Crystal record: Ni2PbBi (Amm2)

The starting structure is that of Pd2PbBi (Cmc21), with Pd replaced by Ni.

Method
VASP relaxed the atoms and the lattice in PBE, with PBE PAW potentials (Ni_pv, Pb_d, Bi), a 520 eV cutoff, Gaussian smearing of 0.1 eV and 5×5×3 k-points along the computed cell's own vectors. The spins are collinear and spin–orbit coupling is left out, so no moment has an orbital part. An atom's moment is the part within a sphere round it, so the atoms' moments needn't add up to the cell's.

Computing times, on virtual CPUs of a shared Intel Xeon server
Method | k-points | Work | Runs | Total CPU time
PBE (VASP) | 5×5×3 | 1 cell of 16 atoms, relaxed | 7 | 3.2 h
A total includes any relaxation, mostly from another method's geometry, and further runs for band edges, spin states, other properties or references, whose cells and meshes can differ.

The PBE formation energy is against the pure elements, each relaxed by the same method, and has no fitted corrections. In a test on known compounds, such values lay typically 0.05 eV per atom from measured enthalpies, and over 0.18 in one case of ten.

Results
Property | Method and value
Net spin moment of the 16-atom cell | PBE gives 0.00 μB
Formation energy | PBE gives 0.090 eV/atom
Volume | PBE gives 18.86 Å³ per atom

In PBE the state given has no atom with a moment of 0.1 μB or more, and no gap or one of under 0.1 eV. Its spins started with sizes of 1.5 μB on Ni. The crystal was first relaxed from a start with parallel spins, and two other patterns of signs were then tried at that geometry. Both ended with much the same moments as the first. An order that wasn't tried may lie lower. The relaxation kept the symmetry of the atoms and their starting spins. Any distortions of under 0.02 Å were then averaged out. The crystal started in the space group Cmc21 and ended in Amm2.

As the formation energy is positive, the crystal is unstable against its elements in this method.

Structure
The crystal is orthorhombic, Amm2 (No. 38), with a = 4.074 Å, b = 3.666 Å, c = 10.103 Å. These and the sites are of the conventional cell, and the computed one has 16 atoms.

Element | Site | Position | Spin moment in PBE (μB)
Ni | 2b | 1/2, 0, 0.6760 | 0.00
Ni | 2a | 0, 0, 0.5259 | 0.00
Pb | 2a | 0, 0, 0.2437 | 0.00
Bi | 2b | 1/2, 0, 0.9624 | 0.00